Relaxed structures: HfNi2Si2

A uniaxial stress strained HfNi2Si2 along [100]. Positive strain is tensile. The atoms and the rest of the lattice relaxed, so that the only stress is the imposed one.

HfNi2Si2 (I4/mmm), relaxed in vdW-DF2 (VASP):
{"group": "I4/mmm", "cell": {"a": 3.833, "c": 9.795}, "sites": [["Hf", "2a", 0, 0, 0], ["Ni", "4d", 0, 0.5, 0.25], ["Si", "4e", 0, 0, 0.3813]]}

HfNi2Si2 (I4/mmm), -1.5% uniaxial strain along [100], relaxed in r2SCAN (VASP):
{"group": "Immm", "cell": {"a": 3.666, "b": 3.734, "c": 9.67}, "sites": [["Hf", "2a", 0, 0, 0], ["Ni", "4j", 0, 0.5, 0.2523], ["Si", "4i", 0, 0, 0.3813]]}

HfNi2Si2 (I4/mmm), -1.5% uniaxial strain along [100], relaxed in PBEsol (VASP):
{"group": "Immm", "cell": {"a": 3.655, "b": 3.724, "c": 9.666}, "sites": [["Hf", "2a", 0, 0, 0], ["Ni", "4j", 0, 0.5, 0.2523], ["Si", "4i", 0, 0, 0.3815]]}

HfNi2Si2 (I4/mmm), -1.5% uniaxial strain along [100], relaxed in vdW-DF2 (VASP):
{"group": "Immm", "cell": {"a": 3.776, "b": 3.847, "c": 9.856}, "sites": [["Hf", "2a", 0, 0, 0], ["Ni", "4j", 0, 0.5, 0.2526], ["Si", "4i", 0, 0, 0.382]]}

HfNi2Si2 (I4/mmm), -0.75% uniaxial strain along [100], relaxed in r2SCAN (VASP):
{"group": "Immm", "cell": {"a": 3.694, "b": 3.728, "c": 9.638}, "sites": [["Hf", "2a", 0, 0, 0], ["Ni", "4j", 0, 0.5, 0.2511], ["Si", "4i", 0, 0, 0.3809]]}

HfNi2Si2 (I4/mmm), -0.75% uniaxial strain along [100], relaxed in PBEsol (VASP):
{"group": "Immm", "cell": {"a": 3.683, "b": 3.717, "c": 9.635}, "sites": [["Hf", "2a", 0, 0, 0], ["Ni", "4j", 0, 0.5, 0.2512], ["Si", "4i", 0, 0, 0.3811]]}

HfNi2Si2 (I4/mmm), -0.75% uniaxial strain along [100], relaxed in vdW-DF2 (VASP):
{"group": "Immm", "cell": {"a": 3.804, "b": 3.84, "c": 9.824}, "sites": [["Hf", "2a", 0, 0, 0], ["Ni", "4j", 0, 0.5, 0.2513], ["Si", "4i", 0, 0, 0.3816]]}

HfNi2Si2 (I4/mmm), +0.75% uniaxial strain along [100], relaxed in r2SCAN (VASP):
{"group": "Immm", "cell": {"a": 3.717, "b": 3.75, "c": 9.576}, "sites": [["Hf", "2a", 0, 0, 0], ["Ni", "4j", 0, 0.5, 0.2511], ["Si", "4i", 0, 0, 0.3802]]}

HfNi2Si2 (I4/mmm), +0.75% uniaxial strain along [100], relaxed in PBEsol (VASP):
{"group": "Immm", "cell": {"a": 3.705, "b": 3.739, "c": 9.573}, "sites": [["Hf", "2a", 0, 0, 0], ["Ni", "4j", 0, 0.5, 0.2511], ["Si", "4i", 0, 0, 0.3804]]}

HfNi2Si2 (I4/mmm), +0.75% uniaxial strain along [100], relaxed in vdW-DF2 (VASP):
{"group": "Immm", "cell": {"a": 3.826, "b": 3.862, "c": 9.764}, "sites": [["Hf", "2a", 0, 0, 0], ["Ni", "4j", 0, 0.5, 0.2513], ["Si", "4i", 0, 0, 0.3809]]}

HfNi2Si2 (I4/mmm), +1.5% uniaxial strain along [100], relaxed in r2SCAN (VASP):
{"group": "Immm", "cell": {"a": 3.712, "b": 3.778, "c": 9.546}, "sites": [["Hf", "2a", 0, 0, 0], ["Ni", "4j", 0, 0.5, 0.2521], ["Si", "4i", 0, 0, 0.3798]]}

HfNi2Si2 (I4/mmm), +1.5% uniaxial strain along [100], relaxed in PBEsol (VASP):
{"group": "Immm", "cell": {"a": 3.7, "b": 3.767, "c": 9.542}, "sites": [["Hf", "2a", 0, 0, 0], ["Ni", "4j", 0, 0.5, 0.2522], ["Si", "4i", 0, 0, 0.38]]}

HfNi2Si2 (I4/mmm), +1.5% uniaxial strain along [100], relaxed in vdW-DF2 (VASP):
{"group": "Immm", "cell": {"a": 3.82, "b": 3.891, "c": 9.736}, "sites": [["Hf", "2a", 0, 0, 0], ["Ni", "4j", 0, 0.5, 0.2525], ["Si", "4i", 0, 0, 0.3806]]}

HfNi2Si2 (I4/mmm), +1.5% uniaxial strain along [100], other dimensions held, relaxed in r2SCAN (VASP):
{"group": "Immm", "cell": {"a": 3.722, "b": 3.778, "c": 9.607}, "sites": [["Hf", "2a", 0, 0, 0], ["Ni", "4j", 0, 0.5, 0.2518], ["Si", "4i", 0, 0, 0.38]]}

HfNi2Si2 (I4/mmm), +1.5% uniaxial strain along [100], other dimensions held, relaxed in PBEsol (VASP):
{"group": "Immm", "cell": {"a": 3.711, "b": 3.767, "c": 9.604}, "sites": [["Hf", "2a", 0, 0, 0], ["Ni", "4j", 0, 0.5, 0.2519], ["Si", "4i", 0, 0, 0.3802]]}

HfNi2Si2 (I4/mmm), +1.5% uniaxial strain along [100], other dimensions held, relaxed in vdW-DF2 (VASP):
{"group": "Immm", "cell": {"a": 3.833, "b": 3.891, "c": 9.793}, "sites": [["Hf", "2a", 0, 0, 0], ["Ni", "4j", 0, 0.5, 0.2522], ["Si", "4i", 0, 0, 0.3807]]}
